Relaxed structures: Mg2Pd5Au5

One point defect at a time was put into Mg2Pd5Au5: Pd-on-Mg antisite; Mg-on-Pd antisite (next to 6 Au, 2 Mg and 4 Pd); Au vacancy (next to 3 Au, 2 Mg and 7 Pd). The perfect cell has 36 atoms. Its lattice was held, and the atoms relaxed.

Mg2Pd5Au5 (C2/m), relaxed in r2SCAN+rVV10:
{"group": "C2/m", "cell": {"a": 11.953, "b": 4.015, "c": 8.852, "beta": 116.27}, "sites": [["Au", "2d", 0, 0.5, 0.5], ["Au", "4i", 0.0859, 0.5, 0.2532], ["Au", "4i", 0.1664, 0.5, 0.0009], ["Mg", "4i", 0.0835, 0, 0.7471], ["Pd", "2a", 0, 0, 0], ["Pd", "4i", 0.166, 0, 0.4987], ["Pd", "4i", 0.2459, 0.5, 0.7475]]}

A neutral Pd-on-Mg antisite in Mg2Pd5Au5 (C2/m), 36-atom cell, relaxed in r2SCAN:
36
Lattice="-6.0059 -6.0535 -0.0139 -6.0059 6.0535 -0.0139 3.9559 0 -7.9674" pbc="T T T"
Au -6.059 -2.003 -7.986
Au -4.04 0 -7.984
Au -0.058 0 -7.97
Au -6.059 2.003 -7.986
Pd 3.935 0 -7.944
Au -2.018 -4.037 -5.96
Mg -4.056 -2.023 -5.958
Pd 0.005 -2.032 -5.977
Pd -6.011 0 -5.963
Au -2.021 0 -5.965
Mg 1.957 0 -5.957
Mg -4.056 2.023 -5.958
Pd 0.005 2.032 -5.977
Au -2.018 4.037 -5.96
Au -4.025 -4.044 -3.998
Pd -6.02 -2.02 -3.986
Pd -2.033 -2.016 -4.008
Pd -8.028 0 -4.018
Au -4.028 0 -3.997
Pd -0.028 0 -4.009
Pd -6.02 2.02 -3.986
Pd -2.033 2.016 -4.008
Au -4.025 4.044 -3.998
Au -6.041 -4.041 -2.035
Pd -8.046 -2.032 -2.029
Mg -4.003 -2.026 -2.03
Pd -10.019 0 -2.032
Au -6.031 0 -2.03
Pd -2.061 0 -2.019
Pd -8.046 2.032 -2.029
Mg -4.003 2.026 -2.03
Au -6.041 4.041 -2.035
Au -8.001 -4.035 -0.028
Pd -6.002 -2.021 -0.015
Pd -6.002 2.021 -0.015
Au -8.001 4.035 -0.028

A neutral Pd-on-Mg antisite in Mg2Pd5Au5 (C2/m), 36-atom cell, relaxed in PBEsol:
36
Lattice="-5.9571 -6.0111 -0.0112 -5.9571 6.0111 -0.0112 3.9272 0 -7.9073" pbc="T T T"
Au -0.054 0 -7.909
Pd 3.913 0 -7.892
Au -1.996 -4.011 -5.914
Mg -4.019 -2.008 -5.914
Pd -0.004 -2.018 -5.931
Pd -5.971 0 -5.914
Au -1.997 0 -5.919
Mg 1.942 0 -5.913
Mg -4.019 2.008 -5.914
Pd -0.004 2.018 -5.931
Au -1.996 4.011 -5.914
Au -3.991 -4.017 -3.963
Pd -5.979 -2.006 -3.954
Pd -2.006 -2.003 -3.974
Pd -7.959 0 -3.976
Au -3.993 0 -3.965
Pd -0.03 0 -3.973
Pd -5.979 2.006 -3.954
Pd -2.006 2.003 -3.974
Au -3.991 4.017 -3.963
Au -5.993 -4.016 -2.015
Pd -7.972 -2.012 -2.01
Mg -3.971 -2.012 -2.01
Pd -9.935 0 -2.014
Au -5.984 0 -2.011
Pd -2.032 0 -2.003
Pd -7.972 2.012 -2.01
Mg -3.971 2.012 -2.01
Au -5.993 4.016 -2.015
Au -7.936 -4.007 -0.023
Au -9.934 -1.986 -0.018
Pd -5.954 -2.008 -0.012
Au -7.932 0 -0.015
Au -9.934 1.986 -0.018
Pd -5.954 2.008 -0.012
Au -7.936 4.007 -0.023

A neutral Pd-on-Mg antisite in Mg2Pd5Au5 (C2/m), 36-atom cell, relaxed in r2SCAN+rVV10:
36
Lattice="-5.9767 -6.0226 -0.0142 -5.9767 6.0226 -0.0142 3.9361 0 -7.9285" pbc="T T T"
Au -6.03 -1.993 -7.949
Au -4.021 0 -7.945
Au -0.058 0 -7.932
Pd 3.917 0 -7.907
Au -6.03 1.993 -7.949
Au -2.01 -4.016 -5.932
Mg -4.036 -2.012 -5.93
Pd 0.002 -2.021 -5.947
Pd -5.984 0 -5.935
Au -2.012 0 -5.937
Mg 1.947 0 -5.929
Mg -4.036 2.012 -5.93
Pd 0.002 2.021 -5.947
Au -2.01 4.016 -5.932
Au -4.006 -4.023 -3.979
Pd -5.993 -2.01 -3.968
Pd -2.022 -2.006 -3.987
Pd -7.989 0 -3.999
Au -4.009 0 -3.978
Pd -0.028 0 -3.989
Pd -5.993 2.01 -3.968
Pd -2.022 2.006 -3.987
Au -4.006 4.023 -3.979
Au -6.01 -4.021 -2.025
Pd -8.006 -2.021 -2.02
Mg -3.985 -2.015 -2.02
Pd -9.97 0 -2.023
Au -6.002 0 -2.02
Pd -2.047 0 -2.01
Pd -8.006 2.021 -2.02
Mg -3.985 2.015 -2.02
Au -6.01 4.021 -2.025
Au -7.962 -4.015 -0.027
Pd -5.973 -2.011 -0.015
Pd -5.973 2.011 -0.015
Au -7.962 4.015 -0.027

A neutral Mg-on-Pd antisite (next to 6 Au, 2 Mg and 4 Pd) in Mg2Pd5Au5 (C2/m), 36-atom cell, relaxed in r2SCAN:
36
Lattice="-6.0059 -6.0535 -0.0139 -6.0059 6.0535 -0.0139 3.9559 0 -7.9674" pbc="T T T"
Au -6.047 -2.01 -7.954
Au -6.047 2.01 -7.954
Au -4.063 0 -7.935
Au -2.03 -4.03 -5.958
Mg -3.98 -2.085 -5.972
Pd 0.018 -2.017 -5.963
Au -2.007 0 -5.97
Mg 1.947 0 -5.951
Pd 0.018 2.017 -5.963
Mg -3.98 2.085 -5.972
Au -2.03 4.03 -5.958
Mg -6.193 0 -5.932
Au -4.042 0 -4.08
Au -4.029 -4.037 -3.981
Pd -6.022 -2.009 -4.022
Pd -2.024 -2.019 -3.996
Pd -8.053 0 -3.987
Pd -0.019 0 -3.978
Pd -6.022 2.009 -4.022
Pd -2.024 2.019 -3.996
Au -4.029 4.037 -3.981
Au -6.024 0 -2.056
Au -6.026 -4.042 -2.028
Pd -8.056 -2.016 -2.019
Mg -4 -2.008 -2.044
Mg -10.007 0 -2.019
Pd -2.068 0 -2.039
Pd -8.056 2.016 -2.019
Mg -4 2.008 -2.044
Au -6.026 4.042 -2.028
Pd -6.001 -2.017 -0.031
Au -1.997 -2.009 -0.025
Au -4.011 0 -0.014
Pd -0.005 0 0
Pd -6.001 2.017 -0.031
Au -1.997 2.009 -0.025

A neutral Mg-on-Pd antisite (next to 6 Au, 2 Mg and 4 Pd) in Mg2Pd5Au5 (C2/m), 36-atom cell, relaxed in PBEsol:
36
Lattice="-5.9571 -6.0111 -0.0112 -5.9571 6.0111 -0.0112 3.9272 0 -7.9073" pbc="T T T"
Au -5.997 -1.999 -7.898
Au -4.019 0 -7.885
Au -5.997 1.999 -7.898
Au -2.007 -4 -5.913
Mg -3.948 -2.067 -5.926
Pd 0.007 -2.004 -5.916
Mg -6.13 0 -5.886
Au -1.988 0 -5.923
Mg 1.936 0 -5.908
Pd 0.007 2.004 -5.916
Mg -3.948 2.067 -5.926
Au -2.007 4 -5.913
Pd -5.978 -2.001 -3.981
Pd -1.999 -2.004 -3.963
Pd -7.982 0 -3.953
Au -4.002 0 -4.033
Pd -0.026 0 -3.951
Pd -5.978 2.001 -3.981
Pd -1.999 2.004 -3.963
Au -3.995 -4.009 -3.949
Au -3.995 4.009 -3.949
Au -5.984 -4.016 -2.009
Pd -7.978 -2.003 -2.002
Mg -3.968 -1.996 -2.022
Mg -9.927 0 -2.002
Au -5.979 0 -2.037
Pd -2.038 0 -2.018
Pd -7.978 2.003 -2.002
Mg -3.968 1.996 -2.022
Au -5.984 4.016 -2.009
Pd -5.952 -2.002 -0.027
Au -1.981 -1.996 -0.021
Au -3.979 0 -0.01
Pd -0.007 0 -0.004
Pd -5.952 2.002 -0.027
Au -1.981 1.996 -0.021

A neutral Mg-on-Pd antisite (next to 6 Au, 2 Mg and 4 Pd) in Mg2Pd5Au5 (C2/m), 36-atom cell, relaxed in r2SCAN+rVV10:
36
Lattice="-5.9767 -6.0226 -0.0142 -5.9767 6.0226 -0.0142 3.9361 0 -7.9285" pbc="T T T"
Au -6.019 -2 -7.917
Au -4.043 0 -7.898
Au -6.019 2 -7.917
Au -2.022 -4.009 -5.931
Mg -3.963 -2.072 -5.944
Pd 0.014 -2.006 -5.933
Mg -6.159 0 -5.906
Au -1.998 0 -5.941
Mg 1.938 0 -5.923
Pd 0.014 2.006 -5.933
Mg -3.963 2.072 -5.944
Au -2.022 4.009 -5.931
Au -4.022 0 -4.058
Au -4.01 -4.016 -3.962
Pd -5.995 -2 -4.003
Pd -2.014 -2.008 -3.975
Pd -8.013 0 -3.969
Pd -0.021 0 -3.96
Pd -5.995 2 -4.003
Pd -2.014 2.008 -3.975
Au -4.01 4.016 -3.962
Au -5.996 -4.022 -2.018
Pd -8.014 -2.006 -2.011
Mg -3.981 -1.999 -2.032
Mg -9.958 0 -2.01
Au -5.994 0 -2.044
Pd -2.056 0 -2.029
Pd -8.014 2.006 -2.011
Mg -3.981 1.999 -2.032
Au -5.996 4.022 -2.018
Pd -5.971 -2.006 -0.031
Au -1.988 -1.999 -0.024
Au -3.99 0 -0.015
Pd -0.006 0 -0.001
Pd -5.971 2.006 -0.031
Au -1.988 1.999 -0.024

A neutral Au vacancy (next to 3 Au, 2 Mg and 7 Pd) in Mg2Pd5Au5 (C2/m), 36-atom cell, relaxed in r2SCAN:
35
Lattice="-6.0059 -6.0535 -0.0139 -6.0059 6.0535 -0.0139 3.9559 0 -7.9674" pbc="T T T"
Au -6.046 -2.005 -7.988
Au -6.046 2.005 -7.988
Au -2.01 -4.052 -5.951
Mg -4.052 -2.005 -5.974
Pd 0.004 -2.015 -5.965
Pd -5.991 0 -5.973
Au -2.023 0 -5.977
Mg -4.052 2.005 -5.974
Pd 0.004 2.015 -5.965
Au -2.01 4.052 -5.951
Mg 1.961 0 -5.937
Au -4.023 -4.03 -3.992
Pd -6.027 -2 -3.974
Pd -2.046 -2.007 -4.006
Pd -7.989 0 -3.971
Au -4.091 0 -3.955
Pd -0.029 0 -3.971
Pd -6.027 2 -3.974
Pd -2.046 2.007 -4.006
Au -4.023 4.03 -3.992
Au -6.044 -4.026 -2.037
Pd -8.032 -2.011 -2.034
Mg -4.044 -1.993 -2.021
Mg -9.988 0 -2.045
Pd -2.09 0 -2.016
Pd -8.032 2.011 -2.034
Mg -4.044 1.993 -2.021
Au -6.044 4.026 -2.037
Au -7.91 0 -0.113
Pd -5.999 -2.022 -0.018
Au -2 -2.016 -0.01
Au -4.058 0 -0.035
Pd 0 0 -0.013
Pd -5.999 2.022 -0.018
Au -2 2.016 -0.01

A neutral Au vacancy (next to 3 Au, 2 Mg and 7 Pd) in Mg2Pd5Au5 (C2/m), 36-atom cell, relaxed in PBEsol:
35
Lattice="-5.9571 -6.0111 -0.0112 -5.9571 6.0111 -0.0112 3.9272 0 -7.9073" pbc="T T T"
Au -1.988 -4.023 -5.907
Mg -4.015 -1.993 -5.93
Pd -0.006 -2.003 -5.916
Pd -5.952 0 -5.929
Au -1.999 0 -5.928
Mg 1.95 0 -5.893
Mg -4.015 1.993 -5.93
Pd -0.006 2.003 -5.916
Au -1.988 4.023 -5.907
Au -3.987 -4.002 -3.957
Pd -2.02 -1.994 -3.97
Pd -2.02 1.994 -3.97
Au -3.987 4.002 -3.957
Pd -5.986 -1.989 -3.946
Pd -7.909 0 -3.935
Au -4.052 0 -3.934
Pd -0.035 0 -3.941
Pd -5.986 1.989 -3.946
Au -5.999 -3.999 -2.018
Pd -7.952 -1.994 -2.013
Mg -4.018 -1.972 -2.002
Mg -9.909 0 -2.023
Pd -2.06 0 -2
Pd -7.952 1.994 -2.013
Mg -4.018 1.972 -2.002
Au -5.999 3.999 -2.018
Au -7.847 0 -0.105
Au -9.921 -1.992 -0.02
Pd -5.951 -2.01 -0.013
Au -1.986 -2.001 -0.01
Au -4.018 0 -0.022
Pd -0.002 0 -0.013
Au -9.921 1.992 -0.02
Pd -5.951 2.01 -0.013
Au -1.986 2.001 -0.01

A neutral Au vacancy (next to 3 Au, 2 Mg and 7 Pd) in Mg2Pd5Au5 (C2/m), 36-atom cell, relaxed in r2SCAN+rVV10:
35
Lattice="-5.9767 -6.0226 -0.0142 -5.9767 6.0226 -0.0142 3.9361 0 -7.9285" pbc="T T T"
Au -6.016 -1.995 -7.951
Au -6.016 1.995 -7.951
Au -2.001 -4.031 -5.924
Mg -4.032 -1.995 -5.946
Pd 0 -2.005 -5.934
Pd -5.962 0 -5.947
Au -2.017 0 -5.947
Mg 1.951 0 -5.909
Mg -4.032 1.995 -5.946
Pd 0 2.005 -5.934
Au -2.001 4.031 -5.924
Au -4.003 -4.011 -3.973
Pd -5.999 -1.99 -3.954
Pd -2.036 -1.997 -3.986
Pd -0.031 0 -3.953
Pd -5.999 1.99 -3.954
Pd -2.036 1.997 -3.986
Au -4.003 4.011 -3.973
Pd -7.945 0 -3.95
Au -4.072 0 -3.934
Au -6.013 -4.008 -2.026
Pd -7.989 -2 -2.025
Mg -4.029 -1.98 -2.011
Mg -9.94 0 -2.036
Pd -2.075 0 -2.006
Pd -7.989 2 -2.025
Mg -4.029 1.98 -2.011
Au -6.013 4.008 -2.026
Au -7.871 0 -0.114
Pd -5.97 -2.012 -0.021
Au -1.991 -2.004 -0.009
Au -4.039 0 -0.036
Pd 0 0 -0.012
Pd -5.97 2.012 -0.021
Au -1.991 2.004 -0.009
